Relaxed structures: MoC

In MoC, one Mo atom in 18 was replaced by Ca, Zn or Ge. All runs used one cell of 36 atoms, in which the atoms and the lattice relaxed.

Ca substituting for Mo in MoC (P-6m2), 1 in 18, relaxed in r2SCAN:
{"group": "R3m", "cell": {"a": 8.811, "c": 16.959}, "sites": [["C", "9b", 0.0958, 0.5479, 0.4111], ["C", "9b", 0.0972, 0.5486, 0.5894], ["C", "9b", 0.1094, 0.5547, 0.7503], ["C", "9b", 0.1101, 0.5551, 0.2492], ["C", "9b", 0.1106, 0.2211, 0.4176], ["C", "9b", 0.1111, 0.2221, 0.2491], ["Ca", "3a", 0, 0, 0.8332], ["Mo", "3a", 0, 0, 0.0008], ["Mo", "3a", 0, 0, 0.1666], ["Mo", "3a", 0, 0, 0.3333], ["Mo", "3a", 0, 0, 0.5002], ["Mo", "3a", 0, 0, 0.6663], ["Mo", "18c", 0.0015, 0.3378, 0.8333], ["Mo", "18c", 0.0021, 0.3342, 0]]}

Ca substituting for Mo in MoC (P-6m2), 1 in 18, relaxed in PBEsol:
{"group": "R3m", "cell": {"a": 8.746, "c": 16.886}, "sites": [["C", "9b", 0.0961, 0.548, 0.0781], ["C", "9b", 0.0974, 0.5487, 0.2557], ["C", "9b", 0.1099, 0.555, 0.4169], ["C", "9b", 0.1102, 0.5551, 0.916], ["C", "9b", 0.1106, 0.2212, 0.0842], ["C", "9b", 0.1109, 0.2218, 0.9159], ["Ca", "3a", 0, 0, 0.4998], ["Mo", "3a", 0, 0, 0], ["Mo", "3a", 0, 0, 0.1669], ["Mo", "3a", 0, 0, 0.333], ["Mo", "3a", 0, 0, 0.6673], ["Mo", "3a", 0, 0, 0.8333], ["Mo", "18c", 0.0015, 0.3374, 0.4999], ["Mo", "18c", 0.002, 0.3342, 0.6667]]}

Ca substituting for Mo in MoC (P-6m2), 1 in 18, relaxed in r2SCAN+SOC:
{"group": "R3m", "cell": {"a": 8.811, "c": 16.958}, "sites": [["C", "9b", 0.0959, 0.5479, 0.0777], ["C", "9b", 0.0972, 0.5486, 0.2561], ["C", "9b", 0.1094, 0.5547, 0.417], ["C", "9b", 0.1101, 0.5551, 0.9158], ["C", "9b", 0.1106, 0.2212, 0.0842], ["C", "9b", 0.1111, 0.2221, 0.9158], ["Ca", "3a", 0, 0, 0.4999], ["Mo", "3a", 0, 0, 0.1669], ["Mo", "3a", 0, 0, 0.3329], ["Mo", "3a", 0, 0, 0.6674], ["Mo", "3a", 0, 0, 0.8333], ["Mo", "3a", 0, 0, 0], ["Mo", "18c", 0.0015, 0.3378, 0.4999], ["Mo", "18c", 0.0021, 0.3342, 0.6667]]}

Ca substituting for Mo in MoC (P-6m2), 1 in 18, relaxed in HSE06:
{"group": "R3m", "cell": {"a": 8.744, "c": 16.858}, "sites": [["C", "9b", 0.0959, 0.5479, 0.4111], ["C", "9b", 0.0971, 0.5486, 0.5896], ["C", "9b", 0.1085, 0.5542, 0.7504], ["C", "9b", 0.1104, 0.5552, 0.2492], ["C", "9b", 0.1104, 0.2208, 0.4176], ["C", "9b", 0.1106, 0.5553, 0.9155], ["Ca", "3a", 0, 0, 0.8334], ["Mo", "3a", 0, 0, 0.0008], ["Mo", "3a", 0, 0, 0.1665], ["Mo", "3a", 0, 0, 0.3331], ["Mo", "3a", 0, 0, 0.5002], ["Mo", "3a", 0, 0, 0.6666], ["Mo", "18c", 0.0015, 0.3376, 0.8332], ["Mo", "18c", 0.0021, 0.3342, 0]]}

Zn substituting for Mo in MoC (P-6m2), 1 in 18, relaxed in r2SCAN:
{"group": "R3m", "cell": {"a": 8.759, "c": 16.84}, "sites": [["C", "9b", 0.0975, 0.5488, 0.0808], ["C", "9b", 0.0983, 0.5491, 0.2529], ["C", "9b", 0.1104, 0.2209, 0.084], ["C", "9b", 0.1105, 0.2211, 0.2505], ["C", "9b", 0.1106, 0.5553, 0.5821], ["C", "9b", 0.1106, 0.5553, 0.4162], ["Mo", "3a", 0, 0, 0.1677], ["Mo", "3a", 0, 0, 0.3385], ["Mo", "3a", 0, 0, 0.6629], ["Mo", "3a", 0, 0, 0.8323], ["Mo", "3a", 0, 0, 0.9995], ["Mo", "18c", 0.0001, 0.3319, 0.8332], ["Mo", "18c", 0.0012, 0.3337, 0.6666], ["Zn", "3a", 0, 0, 0.5007]]}

Zn substituting for Mo in MoC (P-6m2), 1 in 18, relaxed in PBEsol:
{"group": "R3m", "cell": {"a": 8.698, "c": 16.771}, "sites": [["C", "9b", 0.0973, 0.5487, 0.0809], ["C", "9b", 0.0981, 0.5491, 0.2528], ["C", "9b", 0.1104, 0.2208, 0.0839], ["C", "9b", 0.1105, 0.2209, 0.2506], ["C", "9b", 0.1108, 0.5554, 0.5822], ["C", "9b", 0.111, 0.5555, 0.4161], ["Mo", "3a", 0, 0, 0.1677], ["Mo", "3a", 0, 0, 0.3383], ["Mo", "3a", 0, 0, 0.663], ["Mo", "3a", 0, 0, 0.8323], ["Mo", "3a", 0, 0, 0.9995], ["Mo", "18c", 0, 0.3322, 0.8333], ["Mo", "18c", 0.0011, 0.3337, 0.6666], ["Zn", "3a", 0, 0, 0.5006]]}

Zn substituting for Mo in MoC (P-6m2), 1 in 18, relaxed in r2SCAN+SOC:
{"group": "R3m", "cell": {"a": 8.759, "c": 16.84}, "sites": [["C", "9b", 0.0975, 0.5488, 0.0808], ["C", "9b", 0.0983, 0.5492, 0.2529], ["C", "9b", 0.1104, 0.2209, 0.084], ["C", "9b", 0.1106, 0.2211, 0.2505], ["C", "9b", 0.1106, 0.5553, 0.5821], ["C", "9b", 0.1106, 0.5553, 0.4162], ["Mo", "3a", 0, 0, 0.1677], ["Mo", "3a", 0, 0, 0.3385], ["Mo", "3a", 0, 0, 0.6629], ["Mo", "3a", 0, 0, 0.8323], ["Mo", "3a", 0, 0, 0.9995], ["Mo", "18c", 0.0001, 0.3319, 0.8332], ["Mo", "18c", 0.0012, 0.3337, 0.6666], ["Zn", "3a", 0, 0, 0.5007]]}

Zn substituting for Mo in MoC (P-6m2), 1 in 18, relaxed in HSE06:
{"group": "R3m", "cell": {"a": 8.692, "c": 16.751}, "sites": [["C", "9b", 0.0964, 0.5482, 0.414], ["C", "9b", 0.0973, 0.5487, 0.5865], ["C", "9b", 0.1102, 0.5551, 0.9152], ["C", "9b", 0.1102, 0.5551, 0.7495], ["C", "9b", 0.1103, 0.2206, 0.4173], ["C", "9b", 0.1104, 0.2208, 0.5838], ["Mo", "3a", 0, 0, 0.1656], ["Mo", "3a", 0, 0, 0.3327], ["Mo", "3a", 0, 0, 0.501], ["Mo", "3a", 0, 0, 0.672], ["Mo", "3a", 0, 0, 0.9964], ["Mo", "18c", 0.0013, 0.3338, 0.9999], ["Mo", "18c", 0.0018, 0.3349, 0.8332], ["Zn", "3a", 0, 0, 0.8342]]}

Ge substituting for Mo in MoC (P-6m2), 1 in 18, relaxed in r2SCAN:
{"group": "R3m", "cell": {"a": 8.754, "c": 16.88}, "sites": [["C", "9b", 0.1014, 0.5507, 0.253], ["C", "9b", 0.1015, 0.5508, 0.0807], ["C", "9b", 0.1106, 0.2211, 0.0838], ["C", "9b", 0.1109, 0.2217, 0.2502], ["C", "9b", 0.111, 0.5555, 0.5824], ["C", "9b", 0.1111, 0.5555, 0.4167], ["Ge", "3a", 0, 0, 0.5004], ["Mo", "3a", 0, 0, 0.1672], ["Mo", "3a", 0, 0, 0.3357], ["Mo", "3a", 0, 0, 0.6651], ["Mo", "3a", 0, 0, 0.8328], ["Mo", "3a", 0, 0, 0.9995], ["Mo", "18c", 0.0009, 0.3335, 0.6666], ["Mo", "18c", 0.002, 0.3338, 0.8332]]}

Ge substituting for Mo in MoC (P-6m2), 1 in 18, relaxed in PBEsol:
{"group": "R3m", "cell": {"a": 8.694, "c": 16.81}, "sites": [["C", "9b", 0.1014, 0.5507, 0.2529], ["C", "9b", 0.1015, 0.5507, 0.0808], ["C", "9b", 0.1105, 0.2211, 0.0837], ["C", "9b", 0.1109, 0.2218, 0.2502], ["C", "9b", 0.1111, 0.2222, 0.7499], ["C", "9b", 0.1111, 0.2222, 0.9159], ["Ge", "3a", 0, 0, 0.5004], ["Mo", "3a", 0, 0, 0.1672], ["Mo", "3a", 0, 0, 0.3356], ["Mo", "3a", 0, 0, 0.6651], ["Mo", "3a", 0, 0, 0.8328], ["Mo", "3a", 0, 0, 0.9995], ["Mo", "18c", 0.0008, 0.3336, 0.6666], ["Mo", "18c", 0.0019, 0.3338, 0.8332]]}

Ge substituting for Mo in MoC (P-6m2), 1 in 18, relaxed in r2SCAN+SOC:
{"group": "R3m", "cell": {"a": 8.754, "c": 16.88}, "sites": [["C", "9b", 0.1014, 0.5507, 0.2531], ["C", "9b", 0.1015, 0.5507, 0.0807], ["C", "9b", 0.1106, 0.2211, 0.0838], ["C", "9b", 0.1109, 0.2217, 0.2502], ["C", "9b", 0.111, 0.5555, 0.5824], ["C", "9b", 0.1111, 0.5555, 0.4167], ["Ge", "3a", 0, 0, 0.5004], ["Mo", "3a", 0, 0, 0.1672], ["Mo", "3a", 0, 0, 0.3357], ["Mo", "3a", 0, 0, 0.665], ["Mo", "3a", 0, 0, 0.8328], ["Mo", "3a", 0, 0, 0.9995], ["Mo", "18c", 0.0009, 0.3335, 0.6666], ["Mo", "18c", 0.002, 0.3338, 0.8332]]}

Ge substituting for Mo in MoC (P-6m2), 1 in 18, relaxed in HSE06:
{"group": "R3m", "cell": {"a": 8.687, "c": 16.779}, "sites": [["C", "9b", 0.1007, 0.5503, 0.2531], ["C", "9b", 0.101, 0.5505, 0.0807], ["C", "9b", 0.1105, 0.221, 0.0838], ["C", "9b", 0.1108, 0.2216, 0.2502], ["C", "9b", 0.111, 0.5555, 0.5823], ["C", "9b", 0.111, 0.2221, 0.75], ["Ge", "3a", 0, 0, 0.5003], ["Mo", "3a", 0, 0, 0.1672], ["Mo", "3a", 0, 0, 0.3359], ["Mo", "3a", 0, 0, 0.6649], ["Mo", "3a", 0, 0, 0.8328], ["Mo", "3a", 0, 0, 0.9994], ["Mo", "18c", 0.0009, 0.3336, 0.6666], ["Mo", "18c", 0.002, 0.3338, 0.8332]]}
